Relaxed structures: AgInO2

In AgInO2, one Ag atom in 16 was replaced by Al or Se. All runs used one cell of 64 atoms, in which the atoms and the lattice relaxed.

Al substituting for Ag in AgInO2 (R-3m), 1 in 16, relaxed in r2SCAN:
64
Lattice="0.0041 -7.6035 6.2948 6.5869 3.7982 6.2948 -6.5874 3.8032 6.2923" pbc="T T T"
O 0.017 -0.008 1.709
In -3.287 1.9 3.16
O 0.013 -1.85 4.133
O 1.61 0.917 4.133
O -1.584 0.917 4.158
Ag 0.008 -1.853 6.241
Ag 1.611 0.923 6.241
Ag 1.635 -4.709 6.28
Ag -1.589 0.919 6.259
Ag 4.897 0.942 6.28
O 1.651 -4.749 8.349
O 0.003 -1.894 8.34
O 3.288 -1.896 8.341
O -4.929 0.923 8.349
O 1.644 0.948 8.34
O 4.94 0.948 8.349
O -3.262 3.811 8.349
O -1.652 -4.737 8.395
O -3.294 -1.911 8.381
O -1.635 0.946 8.351
O 0.01 3.811 8.381
O 3.278 3.802 8.395
In -4.93 2.848 9.333
In 0.009 -5.686 9.392
In -1.632 -2.841 9.441
In 1.644 -2.84 9.421
In 4.924 -2.841 9.448
In -3.276 -0.003 9.432
In 0.007 -0.002 9.431
In 3.283 -0.001 9.421
In -1.634 2.842 9.432
In 1.646 2.837 9.441
In 4.93 2.838 9.392
In -4.924 -2.852 9.512
In 0.009 5.693 9.512
O -3.27 -3.805 10.523
O 0.018 -3.799 10.509
O 3.283 -3.806 10.463
O -4.939 -0.929 10.502
O -1.635 -0.946 10.517
O 1.647 -0.949 10.521
O 4.94 -0.937 10.463
O -3.302 1.909 10.472
O 0.004 1.892 10.517
O 3.301 1.887 10.509
O -1.663 4.745 10.502
O 1.662 4.738 10.523
Ag -3.183 -3.795 12.582
Ag 0.033 -3.792 12.592
Ag 3.413 -3.777 12.576
Al 6.149 -3.548 12.58
Ag 4.979 -1.064 12.576
Ag -1.583 -0.932 12.611
Ag 1.613 -0.929 12.621
Ag 0.018 1.84 12.611
Ag -3.308 1.912 12.553
Ag 3.302 1.871 12.592
Ag 1.697 4.657 12.582
O -1.577 -0.931 14.714
O 1.615 -0.93 14.731
O 0.019 1.835 14.714
In -3.287 -1.897 15.708
In 0.001 3.799 15.708
O 0.02 -0.009 17.152

Al substituting for Ag in AgInO2 (R-3m), 1 in 16, relaxed in PBEsol:
64
Lattice="0.0038 -7.6016 6.2571 6.5851 3.7975 6.2571 -6.5844 3.8015 6.2538" pbc="T T T"
O -0.012 0.009 1.706
In -3.286 1.899 3.137
O 0.018 -1.851 4.12
O -1.593 0.922 4.146
O 1.614 0.913 4.12
Ag 1.63 -4.711 6.249
Ag 3.274 -1.888 6.229
Ag 0.024 -1.841 6.205
Ag -1.592 0.921 6.226
Ag 1.608 0.903 6.205
Ag 4.897 0.947 6.249
O -1.645 -4.75 8.315
O 1.653 -4.748 8.298
O -3.293 -1.909 8.318
O 0.009 -1.896 8.28
O 3.29 -1.897 8.29
O -4.925 0.922 8.289
O -1.633 0.945 8.295
O 1.649 0.943 8.28
O 4.941 0.945 8.298
O -3.259 3.807 8.289
O 0.009 3.809 8.318
O 3.292 3.803 8.315
In 0.01 -5.687 9.348
In -4.923 2.844 9.279
In 4.932 2.838 9.348
In -4.92 -2.848 9.449
In -1.629 -2.841 9.373
In 1.646 -2.84 9.372
In 4.928 -2.843 9.373
In -3.272 -0.004 9.379
In 0.01 -0.004 9.373
In 3.284 -0.002 9.372
In -1.631 2.838 9.379
In 1.647 2.834 9.373
In 0.008 5.688 9.449
O 3.296 -3.806 10.426
O 4.946 -0.949 10.426
O -3.3 1.908 10.422
O -3.264 -3.805 10.458
O 0.014 -3.799 10.45
O -1.631 -0.951 10.459
O -4.938 -0.933 10.452
O 1.649 -0.95 10.47
O 0.01 1.891 10.459
O 3.299 1.891 10.45
O -1.659 4.746 10.452
O 1.665 4.732 10.458
Ag -3.163 -3.794 12.502
Ag 0.012 -3.789 12.513
Ag 3.39 -3.787 12.499
Al 6.132 -3.538 12.505
Ag 4.976 -1.039 12.499
Ag -1.574 -0.942 12.53
Ag 1.595 -0.919 12.547
Ag 0.031 1.838 12.53
Ag 3.289 1.887 12.513
Ag 1.706 4.639 12.502
O -1.581 -0.938 14.61
O 1.613 -0.929 14.634
O 0.023 1.841 14.61
In -3.283 -1.901 15.615
In 0.007 3.797 15.615
O -0.01 0.008 17.042

Al substituting for Ag in AgInO2 (R-3m), 1 in 16, relaxed in r2SCAN+D3(BJ):
64
Lattice="0.0035 -7.5674 6.2855 6.5553 3.7806 6.2855 -6.556 3.7851 6.2835" pbc="T T T"
O 0.02 -0.009 1.707
In -3.271 1.891 3.154
O 0.014 -1.842 4.13
O 1.603 0.912 4.13
O -1.577 0.913 4.154
Ag 0.008 -1.847 6.232
Ag -1.583 0.916 6.25
Ag 1.605 0.92 6.232
Ag 1.624 -4.689 6.271
Ag 3.262 -1.881 6.252
Ag 4.875 0.941 6.271
O 1.643 -4.727 8.334
O 0.002 -1.885 8.325
O 3.274 -1.888 8.326
O -4.906 0.918 8.333
O -1.627 0.942 8.336
O 1.636 0.944 8.325
O 4.917 0.943 8.334
O -3.246 3.793 8.333
O -1.644 -4.714 8.377
O -3.28 -1.903 8.366
O 0.009 3.795 8.366
O 3.263 3.784 8.377
In -4.908 2.836 9.317
In 0.009 -5.66 9.378
In -1.625 -2.827 9.429
In 1.636 -2.826 9.407
In 4.902 -2.828 9.437
In -3.261 -0.003 9.418
In 0.007 -0.002 9.417
In 3.267 0 9.407
In -1.627 2.829 9.418
In 1.638 2.824 9.429
In 4.908 2.825 9.378
In -4.902 -2.839 9.499
In 0.009 5.668 9.499
O -3.255 -3.787 10.51
O 0.018 -3.782 10.496
O 3.266 -3.789 10.453
O -4.916 -0.925 10.49
O -1.627 -0.941 10.506
O 1.639 -0.944 10.508
O 4.916 -0.931 10.453
O -3.289 1.901 10.459
O 0.003 1.883 10.506
O 3.286 1.879 10.496
O -1.655 4.723 10.49
O 1.654 4.715 10.51
Ag -3.167 -3.777 12.563
Ag 0.036 -3.773 12.573
Ag 3.386 -3.762 12.558
Al 6.12 -3.531 12.562
Ag 4.952 -1.049 12.558
Ag -1.578 -0.928 12.593
Ag 1.607 -0.926 12.602
Ag 0.017 1.833 12.593
Ag 3.287 1.859 12.573
Ag 1.689 4.635 12.563
O -1.571 -0.926 14.69
O 1.607 -0.926 14.706
O 0.018 1.827 14.69
In -3.272 -1.889 15.685
In 0.001 3.781 15.685
O 0.019 -0.009 17.128

Se substituting for Ag in AgInO2 (R-3m), 1 in 16, spin-polarized, relaxed in r2SCAN:
{"group": "R-3m", "cell": {"a": 13.132, "c": 18.973}, "sites": [["Ag", "9e", 0, 0.5, 0], ["Ag", "18f", 0, 0.2467, 0], ["Ag", "18h", 0.0837, 0.1674, 0.6666], ["In", "3b", 0, 0, 0.5], ["In", "9d", 0, 0.5, 0.5], ["In", "18g", 0, 0.25, 0.5], ["In", "18h", 0.0837, 0.1674, 0.1672], ["O", "6c", 0, 0, 0.1094], ["O", "18h", 0.0005, 0.5003, 0.1097], ["O", "18h", 0.083, 0.1661, 0.7766], ["O", "18h", 0.0834, 0.1667, 0.5567], ["O", "36i", 0.0001, 0.2499, 0.1104], ["Se", "3a", 0, 0, 0]]}

Se substituting for Ag in AgInO2 (R-3m), 1 in 16, spin-polarized, relaxed in PBEsol:
{"group": "R-3m", "cell": {"a": 13.123, "c": 18.848}, "sites": [["Ag", "9e", 0, 0.5, 0], ["Ag", "18f", 0, 0.2457, 0], ["Ag", "18h", 0.0838, 0.1675, 0.6665], ["In", "3b", 0, 0, 0.5], ["In", "9d", 0, 0.5, 0.5], ["In", "18g", 0, 0.2501, 0.5], ["In", "18h", 0.0837, 0.1674, 0.1676], ["O", "6c", 0, 0, 0.1094], ["O", "18h", 0.0006, 0.5003, 0.1092], ["O", "18h", 0.0831, 0.1663, 0.7759], ["O", "18h", 0.0834, 0.1668, 0.5571], ["O", "36i", 0.0001, 0.2496, 0.1099], ["Se", "3a", 0, 0, 0]]}

Se substituting for Ag in AgInO2 (R-3m), 1 in 16, spin-polarized, relaxed in r2SCAN+D3(BJ):
{"group": "R-3m", "cell": {"a": 13.071, "c": 18.941}, "sites": [["Ag", "9e", 0, 0.5, 0], ["Ag", "18f", 0, 0.247, 0], ["Ag", "18h", 0.0837, 0.1674, 0.6666], ["In", "3b", 0, 0, 0.5], ["In", "9d", 0, 0.5, 0.5], ["In", "18g", 0, 0.25, 0.5], ["In", "18h", 0.0837, 0.1675, 0.1672], ["O", "6c", 0, 0, 0.1091], ["O", "18h", 0.0005, 0.5003, 0.1095], ["O", "18h", 0.083, 0.166, 0.7764], ["O", "18h", 0.0833, 0.1667, 0.5569], ["O", "36i", 0.0001, 0.2499, 0.1101], ["Se", "3a", 0, 0, 0]]}
